Relaxed structures: AgTeS2

Hydrostatic pressure was applied to AgTeS2. The atoms and the lattice relaxed at each pressure.

AgTeS2 (Pmn21), unstable to distortion according to a learned potential, relaxed in r2SCAN+D3(BJ)-ATM:
{"group": "Pmn2_1", "cell": {"a": 3.606, "b": 7.462, "c": 7.197}, "sites": [["Ag", "2a", 0, 0.1835, 0.0019], ["S", "2a", 0, 0.4543, 0.8071], ["S", "2a", 0, 0.9302, 0.7328], ["Te", "2a", 0, 0.7171, 0.9783]]}

AgTeS2 (Pmn21), at 1 GPa, relaxed in r2SCAN:
{"group": "Pmn2_1", "cell": {"a": 3.599, "b": 7.459, "c": 7.183}, "sites": [["Ag", "2a", 0, 0.1844, 0.0018], ["S", "2a", 0, 0.4551, 0.8067], ["S", "2a", 0, 0.9306, 0.7329], ["Te", "2a", 0, 0.7176, 0.9788]]}

AgTeS2 (Pmn21), at 1 GPa, relaxed in PBEsol:
{"group": "Pmn2_1", "cell": {"a": 3.534, "b": 7.378, "c": 6.876}, "sites": [["Ag", "2a", 0, 0.1795, 0.9938], ["S", "2a", 0, 0.4539, 0.8017], ["S", "2a", 0, 0.9289, 0.7287], ["Te", "2a", 0, 0.7167, 0.9959]]}

AgTeS2 (Pmn21), at 1 GPa, relaxed in r2SCAN+D3(BJ)-ATM:
{"group": "Pmn2_1", "cell": {"a": 3.558, "b": 7.436, "c": 7.096}, "sites": [["Ag", "2a", 0, 0.1878, 0.0003], ["S", "2a", 0, 0.4586, 0.8045], ["S", "2a", 0, 0.9325, 0.7329], ["Te", "2a", 0, 0.7197, 0.9825]]}

AgTeS2 (Pmn21), at 1 GPa, relaxed in HSE06:
{"group": "Pmn2_1", "cell": {"a": 3.581, "b": 7.48, "c": 7.196}, "sites": [["Ag", "2a", 0, 0.186, 0.0008], ["S", "2a", 0, 0.4571, 0.8037], ["S", "2a", 0, 0.929, 0.738], ["Te", "2a", 0, 0.7152, 0.9777]]}

AgTeS2 (Pmn21), at 2 GPa, relaxed in r2SCAN:
{"group": "Pmn2_1", "cell": {"a": 3.553, "b": 7.435, "c": 7.089}, "sites": [["Ag", "2a", 0, 0.1884, 0.0003], ["S", "2a", 0, 0.4591, 0.8042], ["S", "2a", 0, 0.9328, 0.733], ["Te", "2a", 0, 0.7199, 0.9828]]}

AgTeS2 (Pmn21), at 2 GPa, relaxed in PBEsol:
{"group": "Pmn2_1", "cell": {"a": 3.49, "b": 7.347, "c": 6.815}, "sites": [["Ag", "2a", 0, 0.1847, 0.9936], ["S", "2a", 0, 0.4582, 0.7989], ["S", "2a", 0, 0.9316, 0.7286], ["Te", "2a", 0, 0.7196, 0.9991]]}

AgTeS2 (Pmn21), at 2 GPa, relaxed in r2SCAN+D3(BJ)-ATM:
{"group": "Pmn2_1", "cell": {"a": 3.516, "b": 7.411, "c": 7.01}, "sites": [["Ag", "2a", 0, 0.1919, 0.9993], ["S", "2a", 0, 0.4623, 0.8019], ["S", "2a", 0, 0.9346, 0.7329], ["Te", "2a", 0, 0.7219, 0.9861]]}

AgTeS2 (Pmn21), at 2 GPa, relaxed in HSE06:
{"group": "Pmn2_1", "cell": {"a": 3.536, "b": 7.447, "c": 7.096}, "sites": [["Ag", "2a", 0, 0.1903, 0.9995], ["S", "2a", 0, 0.4613, 0.8014], ["S", "2a", 0, 0.9319, 0.7377], ["Te", "2a", 0, 0.7184, 0.9816]]}

AgTeS2 (Pmn21), at 3 GPa, relaxed in r2SCAN:
{"group": "Pmn2_1", "cell": {"a": 3.514, "b": 7.41, "c": 7.01}, "sites": [["Ag", "2a", 0, 0.1922, 0.9994], ["S", "2a", 0, 0.4625, 0.8017], ["S", "2a", 0, 0.9347, 0.733], ["Te", "2a", 0, 0.7219, 0.9861]]}

AgTeS2 (Pmn21), at 3 GPa, relaxed in PBEsol:
{"group": "Pmn2_1", "cell": {"a": 3.45, "b": 7.316, "c": 6.763}, "sites": [["Ag", "2a", 0, 0.1899, 0.9939], ["S", "2a", 0, 0.4622, 0.7962], ["S", "2a", 0, 0.9344, 0.7284], ["Te", "2a", 0, 0.7223, 0.0016]]}

AgTeS2 (Pmn21), at 3 GPa, relaxed in r2SCAN+D3(BJ)-ATM:
{"group": "Pmn2_1", "cell": {"a": 3.48, "b": 7.385, "c": 6.937}, "sites": [["Ag", "2a", 0, 0.1957, 0.9989], ["S", "2a", 0, 0.4656, 0.7993], ["S", "2a", 0, 0.9366, 0.7329], ["Te", "2a", 0, 0.7238, 0.9892]]}

AgTeS2 (Pmn21), at 3 GPa, relaxed in HSE06:
{"group": "Pmn2_1", "cell": {"a": 3.497, "b": 7.415, "c": 7.011}, "sites": [["Ag", "2a", 0, 0.1941, 0.9986], ["S", "2a", 0, 0.4649, 0.7991], ["S", "2a", 0, 0.9344, 0.7375], ["Te", "2a", 0, 0.721, 0.985]]}

AgTeS2 (Pmn21), at 4 GPa, relaxed in r2SCAN:
{"group": "Pmn2_1", "cell": {"a": 3.479, "b": 7.386, "c": 6.938}, "sites": [["Ag", "2a", 0, 0.1958, 0.9989], ["S", "2a", 0, 0.4657, 0.7992], ["S", "2a", 0, 0.9366, 0.733], ["Te", "2a", 0, 0.7237, 0.9891]]}

AgTeS2 (Pmn21), at 4 GPa, relaxed in PBEsol:
{"group": "Pmn2_1", "cell": {"a": 3.414, "b": 7.285, "c": 6.715}, "sites": [["Ag", "2a", 0, 0.1948, 0.9945], ["S", "2a", 0, 0.466, 0.7934], ["S", "2a", 0, 0.9371, 0.7282], ["Te", "2a", 0, 0.7247, 0.0041]]}

AgTeS2 (Pmn21), at 4 GPa, relaxed in r2SCAN+D3(BJ)-ATM:
{"group": "Pmn2_1", "cell": {"a": 3.448, "b": 7.359, "c": 6.873}, "sites": [["Ag", "2a", 0, 0.1994, 0.9987], ["S", "2a", 0, 0.4685, 0.7967], ["S", "2a", 0, 0.9386, 0.7328], ["Te", "2a", 0, 0.7255, 0.9919]]}

AgTeS2 (Pmn21), at 4 GPa, relaxed in HSE06:
{"group": "Pmn2_1", "cell": {"a": 3.462, "b": 7.384, "c": 6.939}, "sites": [["Ag", "2a", 0, 0.198, 0.9984], ["S", "2a", 0, 0.4683, 0.7969], ["S", "2a", 0, 0.937, 0.7372], ["Te", "2a", 0, 0.7235, 0.9877]]}
